Relaxed structures: MnNi3

In MnNi3, every Ni atom was replaced by Co, Pd or Pt. Each began in the structure of MnNi3, and the atoms and the lattice relaxed within its symmetry.

MnPd3 (Pm-3m), held on the lattice of MnNi3, spin-polarized, relaxed in PBE (VASP):
{"group": "Pm-3m", "cell": {"a": 3.566}, "sites": [["Mn", "1a", 0, 0, 0], ["Pd", "3c", 0, 0.5, 0.5]]}
